Relaxed structures: NbTe4

Biaxial strain was applied to NbTe4 in the (100) plane. Positive strain is tensile. The atoms and the rest of the lattice relaxed, so that the only stress is the imposed one.

NbTe4 (P4/mcc), relaxed in r2SCAN (VASP):
{"group": "P4/mcc", "cell": {"a": 6.599, "c": 6.94}, "sites": [["Nb", "2a", 0, 0, 0.25], ["Te", "8m", 0.1394, 0.3234, 0]]}

NbTe4 (P4/mcc), relaxed in N12 (VASP):
{"group": "P4/mcc", "cell": {"a": 6.489, "c": 6.709}, "sites": [["Nb", "2a", 0, 0, 0.25], ["Te", "8m", 0.1434, 0.3248, 0]]}

NbTe4 (P4/mcc), -1.5% biaxial strain in the (100) plane, relaxed in r2SCAN (VASP):
{"group": "Pccm", "cell": {"a": 6.5, "b": 6.648, "c": 6.835}, "sites": [["Nb", "2e", 0, 0, 0.25], ["Te", "4q", 0.1413, 0.3239, 0.5], ["Te", "4q", 0.3261, 0.1413, 0]]}

NbTe4 (P4/mcc), -1.5% biaxial strain in the (100) plane, relaxed in PBEsol (Quantum ESPRESSO):
{"group": "Pccm", "cell": {"a": 6.393, "b": 6.542, "c": 6.706}, "sites": [["Nb", "2e", 0, 0, 0.25], ["Te", "4q", 0.1477, 0.3257, 0.5], ["Te", "4q", 0.3289, 0.148, 0]]}

NbTe4 (P4/mcc), -1.5% biaxial strain in the (100) plane, relaxed in N12 (VASP):
{"group": "Pccm", "cell": {"a": 6.393, "b": 6.539, "c": 6.608}, "sites": [["Nb", "2e", 0, 0, 0.25], ["Te", "4q", 0.1453, 0.3251, 0.5], ["Te", "4q", 0.3289, 0.1456, 0]]}

NbTe4 (P4/mcc), -0.75% biaxial strain in the (100) plane, relaxed in r2SCAN (VASP):
{"group": "Pccm", "cell": {"a": 6.549, "b": 6.626, "c": 6.887}, "sites": [["Nb", "2e", 0, 0, 0.25], ["Te", "4q", 0.1402, 0.3236, 0.5], ["Te", "4q", 0.3247, 0.1403, 0]]}

NbTe4 (P4/mcc), -0.75% biaxial strain in the (100) plane, relaxed in PBEsol (Quantum ESPRESSO):
{"group": "Pccm", "cell": {"a": 6.442, "b": 6.525, "c": 6.757}, "sites": [["Nb", "2e", 0, 0, 0.25], ["Te", "4q", 0.1463, 0.3252, 0.5], ["Te", "4q", 0.3274, 0.1467, 0]]}

NbTe4 (P4/mcc), -0.75% biaxial strain in the (100) plane, relaxed in N12 (VASP):
{"group": "Pccm", "cell": {"a": 6.441, "b": 6.524, "c": 6.658}, "sites": [["Nb", "2e", 0, 0, 0.25], ["Te", "4q", 0.144, 0.3245, 0.5], ["Te", "4q", 0.3271, 0.1447, 0]]}

NbTe4 (P4/mcc), +0.75% biaxial strain in the (100) plane, relaxed in r2SCAN (VASP):
{"group": "Pccm", "cell": {"a": 6.58, "b": 6.648, "c": 6.991}, "sites": [["Nb", "2e", 0, 0, 0.25], ["Te", "4q", 0.1384, 0.3215, 0], ["Te", "4q", 0.3227, 0.1387, 0.5]]}

NbTe4 (P4/mcc), +0.75% biaxial strain in the (100) plane, relaxed in PBEsol (Quantum ESPRESSO):
{"group": "Pccm", "cell": {"a": 6.455, "b": 6.539, "c": 6.859}, "sites": [["Nb", "2e", 0, 0, 0.25], ["Te", "4q", 0.1447, 0.3233, 0], ["Te", "4q", 0.3256, 0.1454, 0.5]]}

NbTe4 (P4/mcc), +0.75% biaxial strain in the (100) plane, relaxed in N12 (VASP):
{"group": "Pccm", "cell": {"a": 6.459, "b": 6.539, "c": 6.759}, "sites": [["Nb", "2e", 0, 0, 0.25], ["Te", "4q", 0.1425, 0.3226, 0], ["Te", "4q", 0.3249, 0.143, 0.5]]}

NbTe4 (P4/mcc), +1.5% biaxial strain in the (100) plane, relaxed in r2SCAN (VASP):
{"group": "Pccm", "cell": {"a": 6.566, "b": 6.698, "c": 7.043}, "sites": [["Nb", "2e", 0, 0, 0.25], ["Te", "4q", 0.1375, 0.3198, 0], ["Te", "4q", 0.322, 0.1377, 0.5]]}

NbTe4 (P4/mcc), +1.5% biaxial strain in the (100) plane, relaxed in PBEsol (Quantum ESPRESSO):
{"group": "Pccm", "cell": {"a": 6.432, "b": 6.588, "c": 6.91}, "sites": [["Nb", "2e", 0, 0, 0.25], ["Te", "4q", 0.1438, 0.3213, 0], ["Te", "4q", 0.3251, 0.1446, 0.5]]}

NbTe4 (P4/mcc), +1.5% biaxial strain in the (100) plane, relaxed in N12 (VASP):
{"group": "Pccm", "cell": {"a": 6.447, "b": 6.587, "c": 6.809}, "sites": [["Nb", "2e", 0, 0, 0.25], ["Te", "4q", 0.1414, 0.3206, 0], ["Te", "4q", 0.3243, 0.1419, 0.5]]}

NbTe4 (P4/mcc), +1.5% biaxial strain in the (100) plane, other dimensions held, relaxed in r2SCAN (VASP):
{"group": "Pccm", "cell": {"a": 6.599, "b": 6.698, "c": 7.043}, "sites": [["Nb", "2e", 0, 0, 0.25], ["Te", "4q", 0.1367, 0.3196, 0], ["Te", "4q", 0.3213, 0.1371, 0.5]]}

NbTe4 (P4/mcc), +1.5% biaxial strain in the (100) plane, other dimensions held, relaxed in PBEsol (Quantum ESPRESSO):
{"group": "Pccm", "cell": {"a": 6.491, "b": 6.588, "c": 6.91}, "sites": [["Nb", "2e", 0, 0, 0.25], ["Te", "4q", 0.1423, 0.3214, 0], ["Te", "4q", 0.3239, 0.143, 0.5]]}

NbTe4 (P4/mcc), +1.5% biaxial strain in the (100) plane, other dimensions held, relaxed in N12 (VASP):
{"group": "Pccm", "cell": {"a": 6.49, "b": 6.587, "c": 6.809}, "sites": [["Nb", "2e", 0, 0, 0.25], ["Te", "4q", 0.1404, 0.3205, 0], ["Te", "4q", 0.3233, 0.141, 0.5]]}
